Relaxed structures: Bi8TeSe3

In Bi8TeSe3, one Bi atom in 32 (site 6 of 8) was replaced by In, Sn or Sb. All runs used one cell of 48 atoms, in which the atoms and the lattice relaxed.

Bi8TeSe3 (P3m1), relaxed in PBE+D3(BJ):
{"group": "P3m1", "cell": {"a": 4.211, "c": 24.249}, "sites": [["Bi", "1a", 0, 0, 0.4641], ["Bi", "1a", 0, 0, 0.7059], ["Bi", "1a", 0, 0, 0.9437], ["Bi", "1b", "1/3", "2/3", 0.1234], ["Bi", "1b", "1/3", "2/3", 0.8654], ["Bi", "1c", "2/3", "1/3", 0.0455], ["Bi", "1c", "2/3", "1/3", 0.3023], ["Bi", "1c", "2/3", "1/3", 0.5432], ["Se", "1b", "1/3", "2/3", 0.371], ["Se", "1b", "1/3", "2/3", 0.6374], ["Se", "1c", "2/3", "1/3", 0.7773], ["Te", "1a", 0, 0, 0.2208]]}

In substituting for Bi (site 6 of 8) in Bi8TeSe3 (P3m1), 1 in 32, relaxed in PBE+D3(BJ):
{"group": "P3m1", "cell": {"a": 8.416, "c": 24.201}, "sites": [["Bi", "1a", 0, 0, 0.4636], ["Bi", "1a", 0, 0, 0.7049], ["Bi", "1b", "1/3", "2/3", 0.0449], ["Bi", "1b", "1/3", "2/3", 0.3025], ["Bi", "1b", "1/3", "2/3", 0.5426], ["Bi", "1c", "2/3", "1/3", 0.1252], ["Bi", "1c", "2/3", "1/3", 0.8657], ["Bi", "3d", 0.0006, 0.5003, 0.7063], ["Bi", "3d", 0.001, 0.5005, 0.4635], ["Bi", "3d", 0.1623, 0.3245, 0.8657], ["Bi", "3d", 0.1672, 0.3344, 0.1226], ["Bi", "3d", 0.333, 0.1665, 0.3013], ["Bi", "3d", 0.3339, 0.167, 0.5424], ["Bi", "3d", 0.3342, 0.1671, 0.0448], ["Bi", "3d", 0.5, 0, 0.9427], ["In", "1a", 0, 0, 0.9573], ["Se", "1b", "1/3", "2/3", 0.786], ["Se", "1c", "2/3", "1/3", 0.3698], ["Se", "1c", "2/3", "1/3", 0.6389], ["Se", "3d", 0.1669, 0.3338, 0.3705], ["Se", "3d", 0.1676, 0.3353, 0.6372], ["Se", "3d", 0.3334, 0.1667, 0.7764], ["Te", "1a", 0, 0, 0.2196], ["Te", "3d", 0.0006, 0.5003, 0.2197]]}

Sn substituting for Bi (site 6 of 8) in Bi8TeSe3 (P3m1), 1 in 32, relaxed in PBE+D3(BJ):
{"group": "P3m1", "cell": {"a": 8.395, "c": 24.264}, "sites": [["Bi", "1a", 0, 0, 0.464], ["Bi", "1a", 0, 0, 0.7054], ["Bi", "1b", "1/3", "2/3", 0.0452], ["Bi", "1b", "1/3", "2/3", 0.3016], ["Bi", "1b", "1/3", "2/3", 0.5434], ["Bi", "1c", "2/3", "1/3", 0.1224], ["Bi", "1c", "2/3", "1/3", 0.8653], ["Bi", "3d", 0.0003, 0.5002, 0.4637], ["Bi", "3d", 0.0015, 0.5008, 0.7066], ["Bi", "3d", 0.1621, 0.3241, 0.8672], ["Bi", "3d", 0.1668, 0.3336, 0.1231], ["Bi", "3d", 0.3306, 0.1653, 0.0435], ["Bi", "3d", 0.3331, 0.1665, 0.3019], ["Bi", "3d", 0.334, 0.167, 0.5434], ["Bi", "3d", 0.5003, 0.0007, 0.9439], ["Se", "1b", "1/3", "2/3", 0.7804], ["Se", "1c", "2/3", "1/3", 0.3707], ["Se", "1c", "2/3", "1/3", 0.6381], ["Se", "3d", 0.1668, 0.3335, 0.3707], ["Se", "3d", 0.1669, 0.3338, 0.6371], ["Se", "3d", 0.3332, 0.1666, 0.7773], ["Sn", "1a", 0, 0, 0.9491], ["Te", "1a", 0, 0, 0.2201], ["Te", "3d", 0.5002, 0.0004, 0.2197]]}

Sb substituting for Bi (site 6 of 8) in Bi8TeSe3 (P3m1), 1 in 32, relaxed in PBE+D3(BJ):
{"group": "P3m1", "cell": {"a": 8.417, "c": 24.201}, "sites": [["Bi", "1a", 0, 0, 0.4639], ["Bi", "1a", 0, 0, 0.7062], ["Bi", "1b", "1/3", "2/3", 0.0448], ["Bi", "1b", "1/3", "2/3", 0.3005], ["Bi", "1b", "1/3", "2/3", 0.5435], ["Bi", "1c", "2/3", "1/3", 0.1192], ["Bi", "1c", "2/3", "1/3", 0.8651], ["Bi", "3d", 0.0004, 0.5002, 0.7067], ["Bi", "3d", 0.1654, 0.3309, 0.8673], ["Bi", "3d", 0.1668, 0.3336, 0.1237], ["Bi", "3d", 0.3265, 0.1633, 0.0438], ["Bi", "3d", 0.3331, 0.1665, 0.3024], ["Bi", "3d", 0.3333, 0.1667, 0.5436], ["Bi", "3d", 0.5, 0, 0.4643], ["Bi", "3d", 0.5009, 0.0018, 0.9445], ["Sb", "1a", 0, 0, 0.9405], ["Se", "1b", "1/3", "2/3", 0.7783], ["Se", "1c", "2/3", "1/3", 0.3709], ["Se", "1c", "2/3", "1/3", 0.638], ["Se", "3d", 0.1666, 0.3333, 0.6379], ["Se", "3d", 0.1668, 0.3337, 0.3708], ["Se", "3d", 0.3333, 0.1666, 0.7781], ["Te", "1a", 0, 0, 0.2205], ["Te", "3d", 0.5009, 0.0018, 0.22]]}
